Trigonal Ga2B2NP3 from first principles

This crystal was modelled from Ga2Al2NP3 (P3m1; itself made from GaP by substitution) by replacing Al by B.

Structure relaxed by r2SCAN in the program VASP. Also run on that structure: RPA@r2SCAN (VASP). Relaxed separately: PBEsol (VASP) and the machine-learned potential PET-OMat-S.

Computing times, on virtual CPUs of a shared AMD EPYC server
Method | k-points | One run
r2SCAN (VASP) | 11×11×3 | 2.4 min on 1 CPU
PBEsol (VASP) | 11×11×3 | 54 s on 1 CPU
TASK (VASP) | 11×11×3 | 2 min on 1 CPU
HSE06 (VASP) | 12×12×4 | 23 min on 16 CPUs
RPA@r2SCAN (VASP) | n/a | 38 min on 16 CPUs
PET-OMat-S | n/a | under 1 s on 1 CPU
One run is the wall time to compute the 8-atom cell from scratch, at fixed geometry with those k-points, plus any analysis of its bands, orbitals and charges, which differs between methods. HSE06 (VASP) takes its exact exchange from every second k-point along each axis. The RPA's time for a cell covers about twenty starts of its program, on the primitive cell and several k-meshes, which count as one run.

A machine-learned potential finds that this structure, once disturbed, distorts and gains at least 378 meV per atom. The formation energy's elemental references include orthorhombic P. The RPA's numerical error is about 5 meV per atom in a crystal with a clear gap and 15 in one without, or at times three times that, so it doesn't resolve smaller differences. The density of states is a broadened average over interpolated bands, and can be 20% or more from the value at the Fermi level itself.

The crystal is trigonal (P3m1). Its primitive cell in POSCAR format:
Ga2B2NP3
1.0
3.4042 0 0
-1.7021 2.9481 0
0 0 11.3564
N B P Ga
1 2 3 2
Direct
0.3333 0.6667 0.7095
0.3333 0.6667 0.979
0.6667 0.3333 0.7518
0.6667 0.3333 0.4462
0.3333 0.6667 0.1528
0.6667 0.3333 0.9241
0.6667 0.3333 0.2451
0.3333 0.6667 0.5396

At 0 K, PET-OMat-S finds it unstable, with imaginary vibration at the zone centre (down to 228i cm⁻¹). In r2SCAN it is unstable against its elements.

Method | Formation energy (eV/atom) | Volume per atom (Å³) | Density of states at E_F (states/eV per atom)
r2SCAN | 0.131 | 14.25 | 0.09
PBEsol | 0.161 | 14.02 | 0.18
RPA@r2SCAN | 0.126 | n/a | n/a
PET-OMat-S | 0.182 | 14.32 | n/a

It has no band gap in r2SCAN. It has none in HSE06 either.